Relaxed structures: Co7Cu3

The amount of Ni in Co7Cu3 was varied, by putting it in place of one Co atom (site 6 of 7) in cells of 20 and 10 atoms. In each cell the atoms and the lattice relaxed.

Ni substituting for Co (site 6 of 7) in Co7Cu3 (Amm2), 7.14% Ni, spin-polarized, relaxed in PBEsol:
20
Lattice="2.4618 0.0009 4.0134 2.4618 0.0009 -4.0134 -1.2268 10.7863 0" pbc="T T T"
Co 2.462 1.485 -2.007
Co 1.233 3.63 -2.006
Co 2.464 5.754 -2.007
Co 1.233 7.835 -2.007
Cu 2.465 10.073 -2.001
Co 1.232 0.748 0
Ni 3.694 0.748 0
Cu 0.001 2.894 0
Cu 2.465 2.894 0
Co 1.234 5.058 0
Co 3.694 5.056 0
Co 0.002 7.136 0
Co 2.464 7.14 0
Cu 1.231 9.328 0
Cu 3.699 9.33 0
Co 2.462 1.485 2.007
Co 1.233 3.63 2.006
Co 2.464 5.754 2.007
Co 1.233 7.835 2.007
Cu 2.465 10.073 2.001

Ni substituting for Co (site 6 of 7) in Co7Cu3 (Amm2), 14.3% Ni, spin-polarized, relaxed in PBEsol:
10
Lattice="-2.4555 0 0 0 0 4.0202 1.2278 10.787 0" pbc="T T T"
Ni -1.228 0.743 0
Cu 0 2.889 0
Co -1.228 5.053 0
Co 0 7.135 0
Cu -1.228 9.328 0
Co 0 1.483 2.01
Co -1.228 3.632 2.01
Co 0 5.755 2.01
Co -1.228 7.838 2.01
Cu 0 10.077 2.01
